Relaxed structures: InAl2N3

The outermost plane of In on both faces of a (11-20) film of InAl2N3 was replaced by Sc, Ga or Y. The film has 36 atoms in its cell. They relaxed, at the in-plane lattice that an earlier step gave it.

A (11-20) film of InAl2N3, about 10 Å thick (on the ordered crystal's own axes), relaxed in PBE:
36
Lattice="8.083 0 0 0 5.6368 0 0 0 21.136" pbc="T T F"
N 6.351 2.837 6.158
In 5.308 1.073 6.372
N 3.257 0.839 6.676
N 0.74 4.608 6.72
Al 8.059 2.97 6.811
Al 2.502 4.843 6.904
In 5.403 3.734 7.922
N 6.269 0.019 7.986
Al 0.057 0.001 8.137
N 0.691 1.848 8.17
Al 2.621 1.844 8.151
N 3.235 3.68 8.193
In 5.372 0.902 9.727
N 6.269 2.834 9.691
N 3.173 0.885 9.777
Al 0.068 2.821 9.785
N 0.673 4.692 9.784
Al 2.596 4.661 9.803
Al 2.596 1.843 11.333
Al 0.068 0.003 11.351
N 6.269 0.016 11.445
N 0.673 1.873 11.352
N 3.173 3.704 11.359
In 5.372 3.721 11.409
N 3.235 0.862 12.943
Al 0.057 2.819 12.999
N 0.691 4.667 12.966
Al 2.621 4.663 12.985
In 5.403 0.916 13.214
N 6.269 2.837 13.15
Al 2.502 2.024 14.232
Al 8.059 0.152 14.325
N 0.74 1.79 14.416
N 3.257 3.657 14.46
In 5.308 3.892 14.764
N 6.351 0.019 14.978

A (11-20) film of InAl2N3, about 10 Å thick (on the ordered crystal's own axes), with Sc for the outermost In, relaxed in PBE:
36
Lattice="8.083 0 0 0 5.6368 0 0 0 21.8198" pbc="T T F"
Sc 5.401 0.903 6.623
N 6.319 2.67 6.633
N 0.734 4.647 7.045
N 3.402 0.849 7.091
Al 8.032 3.006 7.192
Al 2.505 4.907 7.281
N 6.249 0.032 8.269
In 5.366 3.708 8.276
Al 0.038 0.034 8.481
N 0.692 1.876 8.524
Al 2.63 1.861 8.493
N 3.206 3.706 8.55
In 5.362 0.905 10.029
N 3.163 0.901 10.121
Al 0.052 2.844 10.135
N 6.252 2.849 10.052
N 0.657 4.716 10.119
Al 2.584 4.681 10.155
Al 0.052 0.026 11.685
N 0.657 1.897 11.701
Al 2.584 1.863 11.665
N 3.163 3.719 11.698
N 6.252 0.03 11.768
In 5.362 3.723 11.79
N 3.206 0.887 13.27
Al 0.038 2.852 13.338
N 0.692 4.694 13.296
Al 2.63 4.68 13.327
In 5.366 0.89 13.544
N 6.249 2.851 13.55
Al 2.505 2.088 14.539
Al 8.032 0.188 14.627
N 3.402 3.668 14.729
N 0.734 1.829 14.775
Sc 5.401 3.721 15.197
N 6.319 5.488 15.187

A (11-20) film of InAl2N3, about 10 Å thick (on the ordered crystal's own axes), with Ga for the outermost In, relaxed in PBE:
36
Lattice="8.083 0 0 0 5.6368 0 0 0 21.8198" pbc="T T F"
N 6.282 2.665 6.62
Ga 5.298 1.116 6.982
N 3.416 0.837 7.085
N 0.751 4.594 7.054
Al 8.023 2.954 7.158
Al 2.527 4.872 7.241
N 6.244 0.042 8.282
In 5.374 3.756 8.259
Al 0.048 0.005 8.457
N 0.706 1.842 8.503
Al 2.639 1.857 8.499
N 3.22 3.698 8.542
N 6.267 2.847 10.03
N 3.169 0.898 10.13
In 5.371 0.911 10.077
Al 0.067 2.824 10.125
N 0.658 4.701 10.117
Al 2.585 4.676 10.141
Al 0.067 0.006 11.695
N 0.658 1.882 11.703
Al 2.585 1.857 11.678
N 3.169 3.716 11.69
In 5.371 3.729 11.743
N 6.267 0.029 11.79
N 3.22 0.879 13.277
N 0.706 4.66 13.317
Al 2.639 4.675 13.321
Al 0.048 2.824 13.363
N 6.244 2.86 13.538
In 5.374 0.937 13.56
Al 2.527 2.054 14.579
Al 8.023 0.136 14.662
N 3.416 3.655 14.734
N 0.751 1.775 14.766
Ga 5.298 3.935 14.838
N 6.282 5.483 15.2

A (11-20) film of InAl2N3, about 10 Å thick (on the ordered crystal's own axes), with Y for the outermost In, relaxed in PBE:
36
Lattice="8.083 0 0 0 5.6368 0 0 0 21.8198" pbc="T T F"
Y 5.46 0.8 6.416
N 6.332 2.756 6.564
N 0.723 4.674 7.041
N 3.366 0.852 7.06
Al 8.031 3.033 7.188
Al 2.493 4.909 7.285
N 6.255 0.018 8.298
In 5.371 3.685 8.28
Al 0.038 0.04 8.499
N 0.682 1.889 8.518
Al 2.624 1.859 8.479
N 3.204 3.703 8.546
In 5.358 0.896 10.029
N 3.16 0.899 10.113
Al 0.05 2.847 10.133
N 6.25 2.838 10.051
N 0.661 4.717 10.125
Al 2.586 4.678 10.158
Al 0.05 0.029 11.687
N 0.661 1.899 11.695
Al 2.586 1.86 11.662
N 3.16 3.718 11.706
N 6.25 0.02 11.769
In 5.358 3.714 11.791
N 3.204 0.885 13.274
Al 0.038 2.859 13.321
N 0.682 4.708 13.302
Al 2.624 4.677 13.341
In 5.371 0.867 13.54
N 6.255 2.837 13.522
Al 2.493 2.091 14.535
Al 8.031 0.214 14.632
N 0.723 1.856 14.778
N 3.366 3.67 14.759
N 6.332 5.575 15.256
Y 5.46 3.618 15.404
